Relaxed structures: GeSi2N4

The amount of C in GeSi2N4 was varied, by putting it in place of one N atom (site 4 of 8) in cells of 28 and 14 atoms. In each cell the atoms and the lattice relaxed.

C substituting for N (site 4 of 8) in GeSi2N4 (Pm), 6.25% C, spin-polarized, relaxed in PBEsol (Quantum ESPRESSO):
28
Lattice="-5.971 0 0 0 -3.8503 6.7818 2.9855 7.7743 -0.0181" pbc="T T T"
N -1.493 5.306 0.195
C 1.493 5.273 0.169
Si -2.952 5.253 1.165
Si -0.034 5.253 1.165
Si -2.98 2.301 1.609
Si -0.006 2.301 1.609
N -1.493 1.489 2.035
N -4.478 1.517 2.052
N -2.986 -1.087 2.169
N 0.001 -1.087 2.169
N -2.958 3.901 2.265
N -0.027 3.901 2.265
Ge -4.478 -0.206 2.705
Ge -1.493 -0.215 2.74
Si -2.979 4.116 3.993
Si -0.007 4.116 3.993
N -4.478 0.07 4.506
N -1.493 0.089 4.55
N -1.493 4.918 4.476
N 1.493 4.918 4.461
N -2.975 2.527 4.731
N -0.01 2.527 4.731
Si 1.493 1.68 5.142
Si -1.493 1.693 5.23
Ge -4.478 -1.385 5.618
Ge -1.493 -1.391 5.625
N -2.988 -1.42 6.662
N 0.003 -1.42 6.662

C substituting for N (site 4 of 8) in GeSi2N4 (Pm), 12.5% C, spin-polarized, relaxed in PBEsol (Quantum ESPRESSO):
14
Lattice="-3.0046 0 0 0 3.8772 -6.8438 0 -7.7754 0.0483" pbc="T T T"
C -1.502 1.397 -6.622
Si 0 1.335 -5.606
Si 0 -1.612 -5.197
N -1.502 -2.42 -4.783
N 0 -5 -4.574
N 0 -0.025 -4.511
Ge -1.502 -4.115 -4.052
Si 0 0.201 -2.787
N -1.502 1.002 -2.309
N -1.502 -3.832 -2.245
N 0 -1.39 -2.065
Si -1.502 -2.221 -1.593
Ge -1.502 -5.293 -1.136
N 0 -5.312 -0.088
